Relaxed structures: SbAgSn2In2

In SbAgSn2In2, every In atom was replaced by Al or Bi. Each began in the structure of SbAgSn2In2, and the atoms and the lattice relaxed within its symmetry.

SbAgSn2In2 (P-6m2), unstable to distortion according to a learned potential, relaxed in PBE (GPAW):
{"group": "P-6m2", "cell": {"a": 5.261, "c": 6.515}, "sites": [["Ag", "1b", 0, 0, 0.5], ["In", "1a", 0, 0, 0], ["In", "1d", "1/3", "2/3", 0.5], ["Sb", "1c", "1/3", "2/3", 0], ["Sn", "2i", "2/3", "1/3", 0.2645]]}

SbAgSn2In2 (P-6m2), unstable to distortion according to a learned potential, relaxed in PBEsol (VASP):
{"group": "P-6m2", "cell": {"a": 5.173, "c": 6.375}, "sites": [["Ag", "1b", 0, 0, 0.5], ["In", "1a", 0, 0, 0], ["In", "1d", "1/3", "2/3", 0.5], ["Sb", "1c", "1/3", "2/3", 0], ["Sn", "2i", "2/3", "1/3", 0.263]]}

SbAgSn2Al2 (P-6m2), unstable to distortion according to a learned potential, relaxed in PBEsol (VASP):
{"group": "P-6m2", "cell": {"a": 4.93, "c": 6.27}, "sites": [["Ag", "1b", 0, 0, 0.5], ["Al", "1a", 0, 0, 0], ["Al", "1d", "1/3", "2/3", 0.5], ["Sb", "1c", "1/3", "2/3", 0], ["Sn", "2i", "2/3", "1/3", 0.2628]]}

SbAgSn2Bi2 (P-6m2), unstable to distortion according to a learned potential, relaxed in PBEsol (VASP):
{"group": "P-6m2", "cell": {"a": 5.388, "c": 6.295}, "sites": [["Ag", "1b", 0, 0, 0.5], ["Bi", "1a", 0, 0, 0], ["Bi", "1d", "1/3", "2/3", 0.5], ["Sb", "1c", "1/3", "2/3", 0], ["Sn", "2i", "2/3", "1/3", 0.2554]]}

SbAgSn2Al2 (P-6m2), held on the lattice of SbAgSn2In2, relaxed in PBE (GPAW):
{"group": "P-6m2", "cell": {"a": 5.261, "c": 6.514}, "sites": [["Ag", "1b", 0, 0, 0.5], ["Al", "1a", 0, 0, 0], ["Al", "1d", "1/3", "2/3", 0.5], ["Sb", "1c", "1/3", "2/3", 0], ["Sn", "2i", "2/3", "1/3", 0.2649]]}

SbAgSn2Al2 (P-6m2), held on the lattice of SbAgSn2In2, relaxed in PBEsol (VASP):
{"group": "P-6m2", "cell": {"a": 5.173, "c": 6.374}, "sites": [["Ag", "1b", 0, 0, 0.5], ["Al", "1a", 0, 0, 0], ["Al", "1d", "1/3", "2/3", 0.5], ["Sb", "1c", "1/3", "2/3", 0], ["Sn", "2i", "2/3", "1/3", 0.2635]]}
